Relaxed structures: Ni2Ge

In Ni2Ge, one Ge atom in 9 (site 1 of 2) was replaced by Al, Zn or As. All runs used one cell of 27 atoms, in which the atoms and the lattice relaxed.

Ni2Ge (P-62m), relaxed in r2SCAN+rVV10+SOC:
{"group": "P-62m", "cell": {"a": 6.456, "c": 2.887}, "sites": [["Ge", "1a", 0, 0, 0], ["Ge", "2d", "1/3", "2/3", 0.5], ["Ni", "3f", 0, 0.6235, 0], ["Ni", "3g", 0, 0.2866, 0.5]]}

Ni2Ge (P-62m), relaxed in HISS:
{"group": "P-62m", "cell": {"a": 6.256, "c": 3.058}, "sites": [["Ge", "1a", 0, 0, 0], ["Ge", "2d", "1/3", "2/3", 0.5], ["Ni", "3f", 0, 0.6122, 0], ["Ni", "3g", 0, 0.2734, 0.5]]}

Ni2Ge (P-62m), relaxed in HSE06:
{"group": "P-62m", "cell": {"a": 6.303, "c": 3.072}, "sites": [["Ge", "1a", 0, 0, 0], ["Ge", "2d", "1/3", "2/3", 0.5], ["Ni", "3f", 0, 0.3867, 0], ["Ni", "3g", 0, 0.7256, 0.5]]}

Al substituting for Ge (site 1 of 2) in Ni2Ge (P-62m), 1 in 9, relaxed in r2SCAN:
{"group": "P-62m", "cell": {"a": 6.553, "c": 8.421}, "sites": [["Al", "1a", 0, 0, 0], ["Ge", "2d", "1/3", "2/3", 0.5], ["Ge", "2e", 0, 0, 0.3278], ["Ge", "4h", "1/3", "2/3", 0.166], ["Ni", "3f", 0, 0.6264, 0], ["Ni", "3g", 0, 0.2882, 0.5], ["Ni", "6i", 0, 0.2932, 0.1661], ["Ni", "6i", 0, 0.6271, 0.3337]]}

Al substituting for Ge (site 1 of 2) in Ni2Ge (P-62m), 1 in 9, relaxed in PBEsol:
{"group": "P-62m", "cell": {"a": 6.562, "c": 8.323}, "sites": [["Al", "1a", 0, 0, 0], ["Ge", "2d", "1/3", "2/3", 0.5], ["Ge", "2e", 0, 0, 0.3286], ["Ge", "4h", "1/3", "2/3", 0.166], ["Ni", "3f", 0, 0.6274, 0], ["Ni", "3g", 0, 0.2904, 0.5], ["Ni", "6i", 0, 0.2947, 0.1666], ["Ni", "6i", 0, 0.6286, 0.3336]]}

Al substituting for Ge (site 1 of 2) in Ni2Ge (P-62m), 1 in 9, relaxed in r2SCAN+rVV10+SOC:
{"group": "P-62m", "cell": {"a": 6.542, "c": 8.362}, "sites": [["Al", "1a", 0, 0, 0], ["Ge", "2d", "1/3", "2/3", 0.5], ["Ge", "2e", 0, 0, 0.328], ["Ge", "4h", "1/3", "2/3", 0.166], ["Ni", "3f", 0, 0.6267, 0], ["Ni", "3g", 0, 0.2888, 0.5], ["Ni", "6i", 0, 0.2936, 0.1662], ["Ni", "6i", 0, 0.6275, 0.3336]]}

Al substituting for Ge (site 1 of 2) in Ni2Ge (P-62m), 1 in 9, relaxed in HSE06 (doubtful: it relaxed to a cell whose proportions differ from the given one's by over 8%):
{"group": "P-62m", "cell": {"a": 6.367, "c": 8.98}, "sites": [["Al", "1a", 0, 0, 0], ["Ge", "2d", "1/3", "2/3", 0.5], ["Ge", "2e", 0, 0, 0.3297], ["Ge", "4h", "1/3", "2/3", 0.1657], ["Ni", "3f", 0, 0.6163, 0], ["Ni", "3g", 0, 0.2767, 0.5], ["Ni", "6i", 0, 0.2808, 0.1669], ["Ni", "6i", 0, 0.6173, 0.3339]]}

Zn substituting for Ge (site 1 of 2) in Ni2Ge (P-62m), 1 in 9, relaxed in r2SCAN:
{"group": "P-62m", "cell": {"a": 6.573, "c": 8.358}, "sites": [["Ge", "2d", "1/3", "2/3", 0.5], ["Ge", "2e", 0, 0, 0.326], ["Ge", "4h", "1/3", "2/3", 0.1658], ["Ni", "3f", 0, 0.6238, 0], ["Ni", "3g", 0, 0.2879, 0.5], ["Ni", "6i", 0, 0.2951, 0.168], ["Ni", "6i", 0, 0.6273, 0.3338], ["Zn", "1a", 0, 0, 0]]}

Zn substituting for Ge (site 1 of 2) in Ni2Ge (P-62m), 1 in 9, relaxed in PBEsol:
{"group": "P-62m", "cell": {"a": 6.587, "c": 8.244}, "sites": [["Ge", "2d", "1/3", "2/3", 0.5], ["Ge", "2e", 0, 0, 0.3261], ["Ge", "4h", "1/3", "2/3", 0.1658], ["Ni", "3f", 0, 0.6256, 0], ["Ni", "3g", 0, 0.2901, 0.5], ["Ni", "6i", 0, 0.2968, 0.168], ["Ni", "6i", 0, 0.6289, 0.3337], ["Zn", "1a", 0, 0, 0]]}

Zn substituting for Ge (site 1 of 2) in Ni2Ge (P-62m), 1 in 9, relaxed in r2SCAN+rVV10+SOC:
{"group": "P-62m", "cell": {"a": 6.566, "c": 8.286}, "sites": [["Ge", "2d", "1/3", "2/3", 0.5], ["Ge", "2e", 0, 0, 0.326], ["Ge", "4h", "1/3", "2/3", 0.1658], ["Ni", "3f", 0, 0.6245, 0], ["Ni", "3g", 0, 0.2886, 0.5], ["Ni", "6i", 0, 0.2956, 0.1678], ["Ni", "6i", 0, 0.6278, 0.3338], ["Zn", "1a", 0, 0, 0]]}

Zn substituting for Ge (site 1 of 2) in Ni2Ge (P-62m), 1 in 9, relaxed in HSE06 (doubtful: it relaxed to a cell whose proportions differ from the given one's by over 8%):
{"group": "P-62m", "cell": {"a": 6.42, "c": 8.829}, "sites": [["Ge", "2d", "1/3", "2/3", 0.5], ["Ge", "2e", 0, 0, 0.3278], ["Ge", "4h", "1/3", "2/3", 0.1655], ["Ni", "3f", 0, 0.6137, 0], ["Ni", "3g", 0, 0.2778, 0.5], ["Ni", "6i", 0, 0.2861, 0.1697], ["Ni", "6i", 0, 0.6188, 0.3349], ["Zn", "1a", 0, 0, 0]]}

As substituting for Ge (site 1 of 2) in Ni2Ge (P-62m), 1 in 9, relaxed in r2SCAN:
{"group": "P-62m", "cell": {"a": 6.435, "c": 8.839}, "sites": [["As", "1a", 0, 0, 0], ["Ge", "2d", "1/3", "2/3", 0.5], ["Ge", "2e", 0, 0, 0.3368], ["Ge", "4h", "1/3", "2/3", 0.1672], ["Ni", "3f", 0, 0.6214, 0], ["Ni", "3g", 0, 0.286, 0.5], ["Ni", "6i", 0, 0.2818, 0.1666], ["Ni", "6i", 0, 0.6212, 0.3326]]}

As substituting for Ge (site 1 of 2) in Ni2Ge (P-62m), 1 in 9, relaxed in PBEsol:
{"group": "P-62m", "cell": {"a": 6.468, "c": 8.642}, "sites": [["As", "1a", 0, 0, 0], ["Ge", "2d", "1/3", "2/3", 0.5], ["Ge", "2e", 0, 0, 0.3363], ["Ge", "4h", "1/3", "2/3", 0.167], ["Ni", "3f", 0, 0.625, 0], ["Ni", "3g", 0, 0.2894, 0.5], ["Ni", "6i", 0, 0.2859, 0.1663], ["Ni", "6i", 0, 0.6243, 0.3325]]}

As substituting for Ge (site 1 of 2) in Ni2Ge (P-62m), 1 in 9, relaxed in r2SCAN+rVV10+SOC:
{"group": "P-62m", "cell": {"a": 6.434, "c": 8.743}, "sites": [["As", "1a", 0, 0, 0], ["Ge", "2d", "1/3", "2/3", 0.5], ["Ge", "2e", 0, 0, 0.3368], ["Ge", "4h", "1/3", "2/3", 0.1671], ["Ni", "3f", 0, 0.6223, 0], ["Ni", "3g", 0, 0.2873, 0.5], ["Ni", "6i", 0, 0.2831, 0.1667], ["Ni", "6i", 0, 0.6221, 0.3326]]}

As substituting for Ge (site 1 of 2) in Ni2Ge (P-62m), 1 in 9, relaxed in HISS (doubtful: it relaxed to a cell whose proportions differ from the given one's by over 8%):
{"group": "P-62m", "cell": {"a": 6.209, "c": 9.337}, "sites": [["As", "1a", 0, 0, 0], ["Ge", "2d", "1/3", "2/3", 0.5], ["Ge", "2e", 0, 0, 0.335], ["Ge", "4h", "1/3", "2/3", 0.1674], ["Ni", "3f", 0, 0.6108, 0], ["Ni", "3g", 0, 0.271, 0.5], ["Ni", "6i", 0, 0.2679, 0.1653], ["Ni", "6i", 0, 0.6088, 0.3325]]}

As substituting for Ge (site 1 of 2) in Ni2Ge (P-62m), 1 in 9, relaxed in HSE06 (doubtful: it relaxed to a cell whose proportions differ from the given one's by over 8%):
{"group": "P-62m", "cell": {"a": 6.25, "c": 9.396}, "sites": [["As", "1a", 0, 0, 0], ["Ge", "2d", "1/3", "2/3", 0.5], ["Ge", "2e", 0, 0, 0.335], ["Ge", "4h", "1/3", "2/3", 0.1673], ["Ni", "3f", 0, 0.6115, 0], ["Ni", "3g", 0, 0.2718, 0.5], ["Ni", "6i", 0, 0.2688, 0.1653], ["Ni", "6i", 0, 0.6098, 0.3325]]}
